Relaxed structures: Sn2Si3Ge5

A uniaxial stress strained Sn2Si3Ge5 along [0001]. Positive strain is tensile. Indices refer to the conventional cell of the ordered crystal (R3m). On the cubic axes of the simpler crystal in which Si and Sn aren't told apart, [0001] is of the type <111>. The atoms and the rest of the lattice relaxed, so that the only stress is the imposed one.

Sn2Si3Ge5 (R3m), relaxed in PBE (GPAW):
{"group": "R3m", "cell": {"a": 4.136, "c": 50.745}, "sites": [["Ge", "3a", 0, 0, 0.15], ["Ge", "3a", 0, 0, 0.348], ["Ge", "3a", 0, 0, 0.546], ["Ge", "3a", 0, 0, 0.7543], ["Ge", "3a", 0, 0, 0.9523], ["Si", "3a", 0, 0, 0], ["Si", "3a", 0, 0, 0.1981], ["Si", "3a", 0, 0, 0.802], ["Sn", "3a", 0, 0, 0.4007], ["Sn", "3a", 0, 0, 0.5988]]}

Sn2Si3Ge5 (R3m), -1.5% uniaxial strain along [0001], relaxed in PBE (GPAW):
{"group": "R3m", "cell": {"a": 4.148, "c": 49.997}, "sites": [["Ge", "3a", 0, 0, 0.0479], ["Ge", "3a", 0, 0, 0.246], ["Ge", "3a", 0, 0, 0.4542], ["Ge", "3a", 0, 0, 0.6523], ["Ge", "3a", 0, 0, 0.8502], ["Si", "3a", 0, 0, 0.198], ["Si", "3a", 0, 0, 0.8018], ["Si", "3a", 0, 0, 0.9999], ["Sn", "3a", 0, 0, 0.4011], ["Sn", "3a", 0, 0, 0.5992]]}

Sn2Si3Ge5 (R3m), -0.75% uniaxial strain along [0001], relaxed in PBE (GPAW):
{"group": "R3m", "cell": {"a": 4.142, "c": 50.378}, "sites": [["Ge", "3a", 0, 0, 0.1499], ["Ge", "3a", 0, 0, 0.3478], ["Ge", "3a", 0, 0, 0.5459], ["Ge", "3a", 0, 0, 0.7542], ["Ge", "3a", 0, 0, 0.9523], ["Si", "3a", 0, 0, 0.0001], ["Si", "3a", 0, 0, 0.1982], ["Si", "3a", 0, 0, 0.802], ["Sn", "3a", 0, 0, 0.4008], ["Sn", "3a", 0, 0, 0.5989]]}

Sn2Si3Ge5 (R3m), +0.75% uniaxial strain along [0001], relaxed in PBE (GPAW):
{"group": "R3m", "cell": {"a": 4.131, "c": 51.139}, "sites": [["Ge", "3a", 0, 0, 0.15], ["Ge", "3a", 0, 0, 0.348], ["Ge", "3a", 0, 0, 0.546], ["Ge", "3a", 0, 0, 0.7544], ["Ge", "3a", 0, 0, 0.9524], ["Si", "3a", 0, 0, 0.198], ["Si", "3a", 0, 0, 0.8019], ["Si", "3a", 0, 0, 0.9999], ["Sn", "3a", 0, 0, 0.4007], ["Sn", "3a", 0, 0, 0.5987]]}

Sn2Si3Ge5 (R3m), +1.5% uniaxial strain along [0001], relaxed in PBE (GPAW):
{"group": "Cm", "cell": {"a": 7.139, "b": 4.127, "c": 17.339, "beta": 97.93}, "sites": [["Ge", "2a", 0.0462, 0.5, 0.6382], ["Ge", "2a", 0.1502, 0, 0.4503], ["Ge", "2a", 0.2546, 0.5, 0.2635], ["Ge", "2a", 0.3483, 0, 0.0444], ["Ge", "2a", 0.4527, 0.5, 0.8574], ["Si", "2a", 0.1978, 0, 0.5936], ["Si", "2a", 0.3017, 0.5, 0.4055], ["Si", "2a", 0.4996, 0.5, 0.9992], ["Sn", "2a", 0.0986, 0.5, 0.7958], ["Sn", "2a", 0.4004, 0, 0.202]]}

Sn2Si3Ge5 (R3m), +1.5% uniaxial strain along [0001], other dimensions held, relaxed in PBE (GPAW):
{"group": "Cm", "cell": {"a": 7.163, "b": 4.137, "c": 17.339, "beta": 97.93}, "sites": [["Ge", "2a", 0.0474, 0, 0.1427], ["Ge", "2a", 0.1519, 0.5, 0.9557], ["Ge", "2a", 0.2455, 0, 0.7366], ["Ge", "2a", 0.3499, 0.5, 0.5497], ["Ge", "2a", 0.4539, 0, 0.3618], ["Si", "2a", 0.0003, 0, 0.0006], ["Si", "2a", 0.1983, 0, 0.5945], ["Si", "2a", 0.3022, 0.5, 0.4063], ["Sn", "2a", 0.0994, 0.5, 0.798], ["Sn", "2a", 0.4013, 0, 0.204]]}
